Relaxed structures: Cu8Sn

One point defect at a time was put into Cu8Sn: Cu vacancy (next to 10 Cu and 2 Sn); Sn-on-Cu antisite (next to 10 Cu and 2 Sn). The perfect cell has 27 atoms. Its lattice was held, and the atoms relaxed.

A neutral Cu vacancy (next to 10 Cu and 2 Sn) in Cu8Sn (I4/mmm), 27-atom cell, relaxed in r2SCAN:
{"group": "Fmm2", "cell": {"a": 11.03, "b": 11.172, "c": 11.03}, "sites": [["Cu", "4a", 0, 0, 0.6718], ["Cu", "8c", 0, 0.1674, 0.8265], ["Cu", "8c", 0, 0.1678, 0.1763], ["Cu", "8d", 0.1676, 0, 0.8293], ["Cu", "8d", 0.1688, 0, 0.1752], ["Cu", "8d", 0.1807, 0, 0.5002], ["Cu", "16e", 0.1692, 0.1666, 0.6692], ["Cu", "16e", 0.1714, 0.1688, 0.002], ["Cu", "16e", 0.1737, 0.1665, 0.3293], ["Sn", "4a", 0, 0, 0.0045], ["Sn", "8c", 0, 0.1569, 0.4903]]}

A neutral Cu vacancy (next to 10 Cu and 2 Sn) in Cu8Sn (I4/mmm), 27-atom cell, relaxed in PBEsol:
{"group": "Fmm2", "cell": {"a": 10.986, "b": 11.118, "c": 10.986}, "sites": [["Cu", "4a", 0, 0, 0.6718], ["Cu", "8c", 0, 0.1672, 0.1766], ["Cu", "8c", 0, 0.1675, 0.8265], ["Cu", "8d", 0.1676, 0, 0.8292], ["Cu", "8d", 0.168, 0, 0.1754], ["Cu", "8d", 0.181, 0, 0.5006], ["Cu", "16e", 0.1691, 0.1666, 0.669], ["Cu", "16e", 0.1711, 0.169, 0.002], ["Cu", "16e", 0.1737, 0.1665, 0.3295], ["Sn", "4a", 0, 0, 0.004], ["Sn", "8c", 0, 0.1565, 0.4901]]}

A neutral Sn-on-Cu antisite (next to 10 Cu and 2 Sn) in Cu8Sn (I4/mmm), 27-atom cell, relaxed in r2SCAN:
{"group": "Fmm2", "cell": {"a": 11.03, "b": 11.172, "c": 11.03}, "sites": [["Cu", "4a", 0, 0, 0.6759], ["Cu", "8c", 0, 0.166, 0.8262], ["Cu", "8c", 0, 0.171, 0.1706], ["Cu", "8d", 0.1702, 0, 0.5015], ["Cu", "8d", 0.1707, 0, 0.8301], ["Cu", "8d", 0.178, 0, 0.1636], ["Cu", "16e", 0.1708, 0.1667, 0.672], ["Cu", "16e", 0.1717, 0.1703, 0.3306], ["Cu", "16e", 0.176, 0.165, 0.9998], ["Sn", "4a", 0, 0, 0.3179], ["Sn", "4a", 0, 0, 0.9973], ["Sn", "8c", 0, 0.1741, 0.5076]]}

A neutral Sn-on-Cu antisite (next to 10 Cu and 2 Sn) in Cu8Sn (I4/mmm), 27-atom cell, relaxed in PBEsol:
{"group": "Fmm2", "cell": {"a": 10.986, "b": 11.118, "c": 10.986}, "sites": [["Cu", "4a", 0, 0, 0.6755], ["Cu", "8c", 0, 0.1659, 0.8264], ["Cu", "8c", 0, 0.1712, 0.1707], ["Cu", "8d", 0.1701, 0, 0.5012], ["Cu", "8d", 0.1706, 0, 0.8303], ["Cu", "8d", 0.178, 0, 0.1636], ["Cu", "16e", 0.1706, 0.1667, 0.6719], ["Cu", "16e", 0.1716, 0.1702, 0.3307], ["Cu", "16e", 0.1759, 0.165, 0.9999], ["Sn", "4a", 0, 0, 0.3178], ["Sn", "4a", 0, 0, 0.9976], ["Sn", "8c", 0, 0.1741, 0.5074]]}
